Relaxed structures: Ca4Cu3Al

In Ca4Cu3Al, one Cu atom in 12 (site 1 of 3) was replaced by Li, Ag or Pt. All runs used one cell of 32 atoms, in which the atoms and the lattice relaxed.

Ca4Cu3Al (Pmm2), relaxed in r2SCAN:
{"group": "Pmm2", "cell": {"a": 4.2, "b": 4.341, "c": 10.903}, "sites": [["Al", "1d", 0.5, 0.5, 0.0927], ["Ca", "1a", 0, 0, 0], ["Ca", "1b", 0, 0.5, 0.3015], ["Ca", "1c", 0.5, 0, 0.5078], ["Ca", "1d", 0.5, 0.5, 0.7832], ["Cu", "1a", 0, 0, 0.6988], ["Cu", "1b", 0, 0.5, 0.5917], ["Cu", "1c", 0.5, 0, 0.2032]]}

Ca4Cu3Al (Pmm2), relaxed in PBEsol:
{"group": "Pmm2", "cell": {"a": 4.099, "b": 4.288, "c": 10.895}, "sites": [["Al", "1d", 0.5, 0.5, 0.0906], ["Ca", "1a", 0, 0, 0.9979], ["Ca", "1b", 0, 0.5, 0.3019], ["Ca", "1c", 0.5, 0, 0.5083], ["Ca", "1d", 0.5, 0.5, 0.7831], ["Cu", "1a", 0, 0, 0.7012], ["Cu", "1b", 0, 0.5, 0.5897], ["Cu", "1c", 0.5, 0, 0.2061]]}

Ca4Cu3Al (Pmm2), relaxed in HSE06:
{"group": "Pmm2", "cell": {"a": 4.176, "b": 4.43, "c": 11.141}, "sites": [["Al", "1d", 0.5, 0.5, 0.0909], ["Ca", "1a", 0, 0, 0.0009], ["Ca", "1b", 0, 0.5, 0.2993], ["Ca", "1c", 0.5, 0, 0.5086], ["Ca", "1d", 0.5, 0.5, 0.7858], ["Cu", "1a", 0, 0, 0.7029], ["Cu", "1b", 0, 0.5, 0.5892], ["Cu", "1c", 0.5, 0, 0.2014]]}

Li substituting for Cu (site 1 of 3) in Ca4Cu3Al (Pmm2), 1 in 12, relaxed in r2SCAN:
{"group": "Fmm2", "cell": {"a": 8.735, "b": 16.958, "c": 21.807}, "sites": [["Al", "16e", 0.2485, 0.1253, 0.0473], ["Ca", "4a", 0, 0, 0.0014], ["Ca", "4a", 0, 0, 0.5061], ["Ca", "8b", 0.25, 0.25, 0.1502], ["Ca", "8c", 0, 0.1266, 0.7531], ["Ca", "8c", 0, 0.1275, 0.2503], ["Ca", "8c", 0, 0.2477, 0.5012], ["Ca", "8d", 0.25, 0, 0.6511], ["Ca", "16e", 0.2389, 0.129, 0.8921], ["Cu", "4a", 0, 0, 0.8506], ["Cu", "8b", 0.25, 0.25, 0.2947], ["Cu", "8c", 0, 0.1256, 0.6018], ["Cu", "8c", 0, 0.1259, 0.1015], ["Cu", "8c", 0, 0.2463, 0.3483], ["Cu", "8d", 0.2387, 0, 0.7939], ["Li", "4a", 0, 0, 0.3495]]}

Li substituting for Cu (site 1 of 3) in Ca4Cu3Al (Pmm2), 1 in 12, relaxed in PBEsol:
{"group": "Fmm2", "cell": {"a": 8.641, "b": 16.51, "c": 21.799}, "sites": [["Al", "16e", 0.2481, 0.1259, 0.046], ["Ca", "4a", 0, 0, 0.0008], ["Ca", "4a", 0, 0, 0.5057], ["Ca", "8b", 0.25, 0.25, 0.1506], ["Ca", "8c", 0, 0.1266, 0.7535], ["Ca", "8c", 0, 0.1267, 0.2507], ["Ca", "8c", 0, 0.2475, 0.4998], ["Ca", "8d", 0.2495, 0, 0.6508], ["Ca", "16e", 0.238, 0.129, 0.892], ["Cu", "4a", 0, 0, 0.8514], ["Cu", "8b", 0.25, 0.25, 0.2938], ["Cu", "8c", 0, 0.126, 0.103], ["Cu", "8c", 0, 0.126, 0.6029], ["Cu", "8c", 0, 0.2455, 0.3494], ["Cu", "8d", 0.2409, 0, 0.7933], ["Li", "4a", 0, 0, 0.352]]}

Li substituting for Cu (site 1 of 3) in Ca4Cu3Al (Pmm2), 1 in 12, relaxed in HSE06:
{"group": "Fmm2", "cell": {"a": 8.878, "b": 16.857, "c": 22.352}, "sites": [["Al", "16e", 0.2485, 0.1252, 0.9539], ["Ca", "4a", 0, 0, 0.4952], ["Ca", "4a", 0, 0, 0.9984], ["Ca", "8b", 0.25, 0.25, 0.3509], ["Ca", "8c", 0, 0.1268, 0.246], ["Ca", "8c", 0, 0.1276, 0.7491], ["Ca", "8c", 0, 0.248, 0.4987], ["Ca", "8d", 0.2495, 0, 0.3502], ["Ca", "16e", 0.2399, 0.1286, 0.1065], ["Cu", "4a", 0, 0, 0.148], ["Cu", "8b", 0.25, 0.25, 0.2062], ["Cu", "8c", 0, 0.1255, 0.3989], ["Cu", "8c", 0, 0.1257, 0.899], ["Cu", "8c", 0, 0.2459, 0.6492], ["Cu", "8d", 0.2421, 0, 0.2068], ["Li", "4a", 0, 0, 0.649]]}

Ag substituting for Cu (site 1 of 3) in Ca4Cu3Al (Pmm2), 1 in 12, relaxed in r2SCAN:
{"group": "Fmm2", "cell": {"a": 8.74, "b": 16.805, "c": 21.841}, "sites": [["Ag", "4a", 0, 0, 0.6447], ["Al", "16e", 0.2493, 0.1257, 0.9533], ["Ca", "4a", 0, 0, 0.4976], ["Ca", "4a", 0, 0, 0.999], ["Ca", "8b", 0.25, 0.25, 0.3492], ["Ca", "8c", 0, 0.1254, 0.7471], ["Ca", "8c", 0, 0.1255, 0.2468], ["Ca", "8c", 0, 0.2493, 0.4996], ["Ca", "8d", 0.2494, 0, 0.3497], ["Ca", "16e", 0.245, 0.1265, 0.1082], ["Cu", "4a", 0, 0, 0.15], ["Cu", "8b", 0.25, 0.25, 0.2046], ["Cu", "8c", 0, 0.1254, 0.8986], ["Cu", "8c", 0, 0.1255, 0.3989], ["Cu", "8c", 0, 0.2491, 0.6514], ["Cu", "8d", 0.241, 0, 0.2066]]}

Ag substituting for Cu (site 1 of 3) in Ca4Cu3Al (Pmm2), 1 in 12, relaxed in PBEsol:
{"group": "Fmm2", "cell": {"a": 8.648, "b": 16.391, "c": 21.805}, "sites": [["Ag", "4a", 0, 0, 0.6439], ["Al", "16e", 0.2491, 0.1261, 0.9543], ["Ca", "4a", 0, 0, 0.4982], ["Ca", "4a", 0, 0, 0.9997], ["Ca", "8b", 0.25, 0.25, 0.3489], ["Ca", "8c", 0, 0.1253, 0.7469], ["Ca", "8c", 0, 0.1256, 0.2465], ["Ca", "8c", 0, 0.2492, 0.5008], ["Ca", "8d", 0.2492, 0, 0.3497], ["Ca", "16e", 0.2446, 0.1264, 0.1082], ["Cu", "4a", 0, 0, 0.1491], ["Cu", "8b", 0.25, 0.25, 0.2054], ["Cu", "8c", 0, 0.1256, 0.8972], ["Cu", "8c", 0, 0.1258, 0.3976], ["Cu", "8c", 0, 0.2487, 0.6502], ["Cu", "8d", 0.2419, 0, 0.2073]]}

Ag substituting for Cu (site 1 of 3) in Ca4Cu3Al (Pmm2), 1 in 12, relaxed in HSE06:
{"group": "Fmm2", "cell": {"a": 8.892, "b": 16.738, "c": 22.342}, "sites": [["Ag", "4a", 0, 0, 0.6438], ["Al", "16e", 0.2494, 0.1256, 0.9544], ["Ca", "4a", 0, 0, 0.498], ["Ca", "4a", 0, 0, 0.9989], ["Ca", "8b", 0.25, 0.25, 0.3504], ["Ca", "8c", 0, 0.1255, 0.7465], ["Ca", "8c", 0, 0.1257, 0.2461], ["Ca", "8c", 0, 0.2494, 0.4994], ["Ca", "8d", 0.2494, 0, 0.3507], ["Ca", "16e", 0.2454, 0.1263, 0.1069], ["Cu", "4a", 0, 0, 0.1484], ["Cu", "8b", 0.25, 0.25, 0.2057], ["Cu", "8c", 0, 0.1253, 0.8992], ["Cu", "8c", 0, 0.1255, 0.3995], ["Cu", "8c", 0, 0.2489, 0.649], ["Cu", "8d", 0.2425, 0, 0.2074]]}

Pt substituting for Cu (site 1 of 3) in Ca4Cu3Al (Pmm2), 1 in 12, relaxed in r2SCAN:
{"group": "Fmm2", "cell": {"a": 8.659, "b": 16.71, "c": 21.911}, "sites": [["Al", "16e", 0.2493, 0.1253, 0.4538], ["Ca", "4a", 0, 0, 0.0006], ["Ca", "4a", 0, 0, 0.5034], ["Ca", "8b", 0.25, 0.25, 0.3488], ["Ca", "8c", 0, 0.1237, 0.744], ["Ca", "8c", 0, 0.1247, 0.2459], ["Ca", "8c", 0, 0.2486, 0.0009], ["Ca", "8d", 0.2496, 0, 0.3498], ["Ca", "16e", 0.2439, 0.1227, 0.6085], ["Cu", "4a", 0, 0, 0.1501], ["Cu", "8b", 0.25, 0.25, 0.2034], ["Cu", "8c", 0, 0.1246, 0.8982], ["Cu", "8c", 0, 0.1253, 0.3988], ["Cu", "8c", 0, 0.2478, 0.1501], ["Cu", "8d", 0.2453, 0, 0.2064], ["Pt", "4a", 0, 0, 0.6461]]}

Pt substituting for Cu (site 1 of 3) in Ca4Cu3Al (Pmm2), 1 in 12, relaxed in PBEsol:
{"group": "Fmm2", "cell": {"a": 8.559, "b": 16.322, "c": 21.881}, "sites": [["Al", "16e", 0.2492, 0.1249, 0.4547], ["Ca", "4a", 0, 0, 0.0017], ["Ca", "4a", 0, 0, 0.5045], ["Ca", "8b", 0.25, 0.25, 0.3487], ["Ca", "8c", 0, 0.1239, 0.7439], ["Ca", "8c", 0, 0.1247, 0.2458], ["Ca", "8c", 0, 0.2487, 0.0017], ["Ca", "8d", 0.2495, 0, 0.3492], ["Ca", "16e", 0.2443, 0.123, 0.6086], ["Cu", "4a", 0, 0, 0.149], ["Cu", "8b", 0.25, 0.25, 0.2045], ["Cu", "8c", 0, 0.1246, 0.8969], ["Cu", "8c", 0, 0.1252, 0.3972], ["Cu", "8c", 0, 0.2477, 0.149], ["Cu", "8d", 0.2454, 0, 0.2072], ["Pt", "4a", 0, 0, 0.6454]]}

Pt substituting for Cu (site 1 of 3) in Ca4Cu3Al (Pmm2), 1 in 12, relaxed in HSE06:
{"group": "Fmm2", "cell": {"a": 8.847, "b": 16.6, "c": 22.339}, "sites": [["Al", "16e", 0.249, 0.125, 0.4547], ["Ca", "4a", 0, 0, 0.0003], ["Ca", "4a", 0, 0, 0.5038], ["Ca", "8b", 0.25, 0.25, 0.3499], ["Ca", "8c", 0, 0.1233, 0.7429], ["Ca", "8c", 0, 0.1246, 0.2456], ["Ca", "8c", 0, 0.2484, 0.0003], ["Ca", "8d", 0.2497, 0, 0.8506], ["Ca", "16e", 0.2418, 0.1221, 0.6074], ["Cu", "4a", 0, 0, 0.1482], ["Cu", "8b", 0.25, 0.25, 0.2046], ["Cu", "8c", 0, 0.1245, 0.8994], ["Cu", "8c", 0, 0.1249, 0.4], ["Cu", "8c", 0, 0.2467, 0.1479], ["Cu", "8d", 0.2471, 0, 0.2069], ["Pt", "4a", 0, 0, 0.6452]]}
